Relaxed structures: CdZn5S5Se

One point defect at a time was put into CdZn5S5Se: Se-on-S antisite (site 3 of 5); Zn vacancy (site 4 of 5). The perfect cell has 36 atoms. Its lattice was held, and the atoms relaxed.

CdZn5S5Se (Cm), relaxed in r2SCAN:
{"group": "Cm", "cell": {"a": 6.738, "b": 3.89, "c": 19.358, "beta": 96.66}, "sites": [["Cd", "2a", 0.221, 0.5, 0.1627], ["S", "2a", 0.0703, 0.5, 0.7106], ["S", "2a", 0.177, 0.5, 0.0311], ["S", "2a", 0.2925, 0.5, 0.3775], ["S", "2a", 0.4061, 0, 0.2181], ["S", "2a", 0.4568, 0.5, 0.8705], ["Se", "2a", 0.1817, 0, 0.545], ["Zn", "2a", 0.1106, 0.5, 0.832], ["Zn", "2a", 0.2242, 0, 0.6724], ["Zn", "2a", 0.3328, 0.5, 0.4984], ["Zn", "2a", 0.4463, 0, 0.3392], ["Zn", "2a", 0.4973, 0.5, 0.9921]]}

CdZn5S5Se (Cm), relaxed in PBEsol:
{"group": "Cm", "cell": {"a": 6.694, "b": 3.865, "c": 19.226, "beta": 96.66}, "sites": [["Cd", "2a", 0.221, 0.5, 0.1626], ["S", "2a", 0.0704, 0.5, 0.7108], ["S", "2a", 0.1771, 0.5, 0.0314], ["S", "2a", 0.2923, 0.5, 0.3772], ["S", "2a", 0.406, 0, 0.2177], ["S", "2a", 0.4568, 0.5, 0.8707], ["Se", "2a", 0.1817, 0, 0.5451], ["Zn", "2a", 0.1107, 0.5, 0.8323], ["Zn", "2a", 0.2244, 0, 0.6726], ["Zn", "2a", 0.3327, 0.5, 0.4981], ["Zn", "2a", 0.4462, 0, 0.3389], ["Zn", "2a", 0.4975, 0.5, 0.9925]]}

A neutral Se-on-S antisite (site 3 of 5) in CdZn5S5Se (Cm), 36-atom cell, relaxed in r2SCAN:
36
Lattice="-5.835 3.3689 0 5.835 3.3689 0 -1.945 -1.123 -19.2274" pbc="T T T"
S 0 0 -18.61
S -1.945 3.369 -18.61
S 1.945 3.369 -18.628
Cd -5.834 3.368 -16.086
Cd -1.945 3.37 -16.086
Cd 1.943 3.368 -16.104
S -1.949 1.121 -15.039
S 1.945 1.127 -15.033
S 0.003 4.489 -15.033
Zn -1.946 1.123 -12.717
Zn 1.945 1.124 -12.71
Zn 0.001 4.491 -12.71
S -0.002 0.002 -11.984
S -1.945 3.366 -11.984
S 1.948 3.37 -11.981
Zn -0.003 0.002 -9.664
Zn -1.945 3.365 -9.664
Zn 1.949 3.371 -9.662
Se -3.897 2.251 -8.775
Se 0.007 2.25 -8.775
Se -1.944 5.606 -8.775
Zn -3.958 2.285 -6.335
Zn 0.067 2.285 -6.335
Zn -1.945 5.536 -6.335
Se -1.946 1.123 -5.57
S 1.944 1.123 -5.557
S 0 4.491 -5.557
Zn 1.945 1.123 -3.218
Zn 0 4.492 -3.218
Zn -1.945 1.123 -3.145
S -5.823 3.363 -2.464
S -1.945 3.382 -2.464
S 1.934 3.362 -2.464
Zn -5.828 3.365 -0.131
Zn -1.945 3.377 -0.131
Zn 1.938 3.365 -0.131

A neutral Se-on-S antisite (site 3 of 5) in CdZn5S5Se (Cm), 36-atom cell, relaxed in PBEsol:
36
Lattice="-5.7968 3.3468 0 5.7968 3.3468 0 -1.9323 -1.1156 -19.0956" pbc="T T T"
S 0 0 -18.477
S -1.932 3.347 -18.477
S 1.932 3.347 -18.496
Cd -5.796 3.346 -15.978
Cd -1.933 3.348 -15.978
Cd 1.93 3.346 -15.997
S -1.937 1.113 -14.944
S 1.932 1.12 -14.938
S 0.003 4.46 -14.938
Zn -1.933 1.115 -12.636
Zn 1.933 1.117 -12.628
Zn 0.002 4.462 -12.628
S -0.002 0.002 -11.91
S -1.932 3.344 -11.91
S 1.935 3.349 -11.907
Zn -0.003 0.002 -9.604
Zn -1.932 3.343 -9.604
Zn 1.936 3.349 -9.602
Se -3.871 2.236 -8.714
Se 0.007 2.235 -8.714
Se -1.931 5.57 -8.714
Zn -3.935 2.271 -6.288
Zn 0.068 2.271 -6.288
Zn -1.933 5.497 -6.288
Se -1.933 1.115 -5.529
S 1.931 1.115 -5.514
S -0.001 4.462 -5.514
Zn 1.933 1.116 -3.19
Zn 0 4.463 -3.19
Zn -1.932 1.116 -3.116
S -5.785 3.341 -2.443
S 1.921 3.34 -2.443
S -1.932 3.36 -2.443
Zn -5.79 3.343 -0.122
Zn 1.925 3.343 -0.122
Zn -1.932 3.355 -0.122

A neutral Zn vacancy (site 4 of 5) in CdZn5S5Se (Cm), 36-atom cell, relaxed in r2SCAN:
35
Lattice="-5.835 3.3689 0 5.835 3.3689 0 -1.945 -1.123 -19.2274" pbc="T T T"
S -0.038 0.024 -18.661
S 1.947 3.324 -18.661
S -1.904 3.393 -18.663
Cd -0.008 0.001 -16.192
Cd -1.945 3.369 -16.194
Cd 1.942 3.361 -16.192
S -1.956 1.125 -15.054
S -3.893 4.481 -15.054
S 0.002 4.493 -15.055
Zn -1.948 1.122 -12.743
Zn -3.892 4.489 -12.743
Zn -0.002 4.491 -12.744
S -0.003 -0.001 -11.971
S -1.946 3.368 -11.969
S 1.942 3.367 -11.971
Zn -0.001 -0.001 -9.653
Zn -1.945 3.369 -9.65
Zn 1.944 3.368 -9.653
Se -3.891 2.245 -8.731
Se 0 2.245 -8.731
Se 3.889 2.247 -8.731
Zn -3.886 2.248 -6.249
Zn -0.001 2.248 -6.249
Zn -1.944 5.613 -6.249
S -1.944 1.123 -5.546
S 1.946 1.124 -5.546
S 0.002 4.493 -5.547
Zn -1.941 1.166 -3.151
Zn -3.85 4.474 -3.151
Zn -0.032 4.473 -3.152
S 0.004 0.002 -2.492
S -1.941 3.371 -2.473
S 1.949 3.371 -2.492
Zn 0.002 0.002 -0.114
Zn 1.947 3.37 -0.114

A neutral Zn vacancy (site 4 of 5) in CdZn5S5Se (Cm), 36-atom cell, relaxed in PBEsol:
35
Lattice="-5.7968 3.3468 0 5.7968 3.3468 0 -1.9323 -1.1156 -19.0956" pbc="T T T"
S -0.011 0.008 -18.544
S 1.933 3.334 -18.544
S -1.92 3.354 -18.546
Cd -0.01 0.003 -16.094
Cd -1.928 3.349 -16.096
Cd 1.93 3.337 -16.094
S -1.944 1.119 -14.968
S -3.867 4.451 -14.968
S 0.004 4.465 -14.969
Zn -1.935 1.115 -12.667
Zn -3.866 4.46 -12.667
Zn -0.002 4.461 -12.667
S -0.003 -0.001 -11.9
S -1.934 3.346 -11.897
S 1.93 3.345 -11.9
Zn -0.001 0 -9.594
Zn -1.932 3.347 -9.59
Zn 1.932 3.346 -9.594
Se -3.866 2.23 -8.668
Se 0 2.23 -8.667
Se 3.864 2.232 -8.667
Zn -3.862 2.233 -6.198
Zn 0 2.232 -6.197
Zn -1.931 5.578 -6.197
S -1.931 1.117 -5.496
S -3.862 4.463 -5.496
S 0.001 4.463 -5.497
Zn -1.928 1.164 -3.117
Zn -3.821 4.442 -3.117
Zn -0.036 4.442 -3.119
S 0.004 0.002 -2.465
S 1.936 3.349 -2.465
S -1.928 3.349 -2.411
Zn 0.001 0.001 -0.096
Zn 1.934 3.348 -0.096
